Magnetic moments of Li5CoMn2O8 (C2)

The starting structure is Materials Project mp-1174329.

VASP relaxed the atoms and the lattice in PBE+U, with PBE PAW potentials (Li_sv, O, Mn_pv, Co), a 520 eV cutoff, Gaussian smearing of 0.05 eV, U = 3.9 eV on Mn d, U = 3.32 eV on Co d and 5×5×5 k-points along the computed cell's own vectors. r2SCAN was run once at that geometry, with no U, from the same starting spins. The spins are collinear and spin–orbit coupling is left out, so no moment has an orbital part. An atom's moment is the part within a sphere round it, so the atoms' moments needn't add up to the cell's. In a test, such moments on V to Ni lay typically 0.2 to 0.4 μB from measured ordered moments. In a test, a search of spin orders like the one below ended with antiparallel spins for three in four known antiferromagnets, and with parallel ones for seven in eight ferromagnets.

Computing times, on virtual CPUs of a shared server
Method | k-points | Work | Runs | Total CPU time
PBE+U (VASP) | 5×5×5 | 1 cell of 16 atoms, relaxed | 12 | 2.1 h
r2SCAN (VASP) | 5×5×5 | 1 cell of 16 atoms, fixed geometry | 1 | 36 min
A total includes any relaxation, mostly from another method's geometry, and further runs for band edges, spin states, other properties or references, whose cells and meshes can differ.

The PBE+U formation energy is against the pure elements, each relaxed by the same method but with no U on Mn or Co. It includes the fitted corrections of Wang et al. (2021) that the Materials Project uses: −0.687 eV for each O, −1.668 eV for each Mn and −1.638 eV for each Co. In a test on known compounds, such values lay typically 0.05 eV per atom from measured enthalpies, and over 0.18 in one case of ten. It doesn't show whether the crystal is stable against other compounds.

The crystal is monoclinic, C2 (No. 5), with a = 10.120 Å, b = 5.724 Å, c = 4.949 Å, β = 109.5°. These and the sites are of the conventional cell, and the computed one has 16 atoms.

Element | Site | Position | Spin moment in PBE+U (μB) | Spin moment in r2SCAN (μB)
Li | 2b | 0, 0.4965, 1/2 | 0.00 | 0.00
Li | 4c | 0.2459, 0.2533, 0.4956 | 0.00 | 0.00
Li | 4c | 0.2537, 0.0008, 0.0039 | 0.00 | 0.00
O | 4c | 0.3883, 0.2637, 0.2473 | −0.03 | 0.03
O | 4c | 0.1122, 0.2360, 0.7491 | −0.03 | 0.01
O | 4c | 0.1132, 0.5008, 0.2203 | −0.03 | 0.02
O | 4c | 0.1110, 0.9989, 0.2467 | −0.05 | 0.00
Mn | 2b | 0, 0.0049, 1/2 | 3.09 | 2.87
Mn | 2a | 0, 0.7396, 0 | 3.07 | 2.84
Co | 2a | 0, 0.2519, 0 | 0.05 | 0.05

Net spin moment of the 16-atom cell: PBE+U gives 6.00 μB, r2SCAN gives 6.00 μB
Formation energy: PBE+U gives −2.062 eV/atom
Volume: PBE+U gives 8.44 Å³ per atom

In PBE+U the state given has parallel spins, and a gap at the computed k-points. Its spins started with sizes of 5 μB on Mn and 0.6 μB on Co. The crystal was first relaxed from a start with parallel spins, and one other pattern of signs was then tried at that geometry. The first state is the one given. The other had antiparallel spins that cancel, and lay 10 meV per atom of Mn above it. So small a difference leaves the true order open. The same was done from high starting moments on Co, which ended 13 meV per atom higher, with up to 3.1 μB on Co. The relaxation kept the symmetry of the atoms and their starting spins. Any distortions of under 0.02 Å were then averaged out.